Crystal record: TaNb2W2Ti (Cmmm)

This crystal was modelled from TaNb2W2Mo (Cmmm; itself made from NbW by substitution) by replacing Mo by Ti.

The geometry is from r2SCAN (500 eV cutoff) under symmetry constraints. Values from the hybrid HSE06 follow a separate relaxation.

Computing times, on virtual CPUs of a shared AMD EPYC server
Method | k-points | One run
r2SCAN | 15×15×3 | 68 s on 1 CPU
r2SCAN+SOC | 15×15×3 | 75 s on 2 CPUs
HSE06 | 12×12×3 | 41 s on 6 CPUs
One run is the wall time to compute the 6-atom cell from scratch, at fixed geometry with those k-points, plus any analysis of its bands, orbitals and charges, which differs between methods.

The plasma energy is the unscreened one, from the bands' slopes on the Fermi surface, which was sampled on a fine grid of its own, and not on the k-mesh. It is not the plasmon's energy, which is shifted by transitions between bands. Among metals that have been measured, Drude fits to optical data mostly come within 10% of such values for simple and noble metals. They are up to about 40% lower for transition metals and their compounds, and lower still for strongly correlated ones. The mean over directions is a root mean square. Spin-orbit coupling can matter with Ta and W: in tests on metals with 5d elements, it lowered the plasma energy by 5% typically and 17% at most. The product ρλ of resistivity and mean free path follows from the Fermi surface alone, which was sampled on a fine grid of its own, and not on the k-mesh. It assumes one mean free path λ for all electrons, and gives neither ρ nor λ by itself. The smaller it is, the less resistivity a thin film's or wire's surfaces add. As a guide to real films it is rough: among metals that have been measured, fits to resistivity against thickness match it for some, and are larger for most, at times tenfold. The mean over directions is a harmonic one. Spin-orbit coupling can matter with Ta and W: in tests on W and Pt, it raised ρλ by 10 to 25%. HSE06 tends to make a metal's bands too wide and its moments too large, so a GGA is often nearer to measurement.

data_TaNb2W2Ti
_symmetry_space_group_name_H-M 'Cmmm'
_symmetry_Int_Tables_number 65
_cell_length_a 3.215
_cell_length_b 4.6
_cell_length_c 13.841
_cell_angle_alpha 90
_cell_angle_beta 90
_cell_angle_gamma 90
loop_
_atom_site_label
_atom_site_fract_x
_atom_site_fract_y
_atom_site_fract_z
Nb1 0 0 0.1724
Ti1 0 0.5 0
Ta1 0 0 0.5
W1 0 0.5 0.3362

Method | Formation energy (eV/atom) | Volume per atom (Å³) | Drude plasma energy (mean over directions), in eV | Resistivity times mean free path, ρλ (mean over directions), in 10⁻¹⁶ Ω m²
r2SCAN | −0.002 | 17.06 | 6.01 | 7.06
HSE06 | 0.013 | 16.97 | n/a | n/a

It has no band gap in r2SCAN. It has none in HSE06 either.

At 0 K, PBEsol in a DFT program finds an imaginary vibration in a supercell of 300 atoms, which may only come from too few k-points.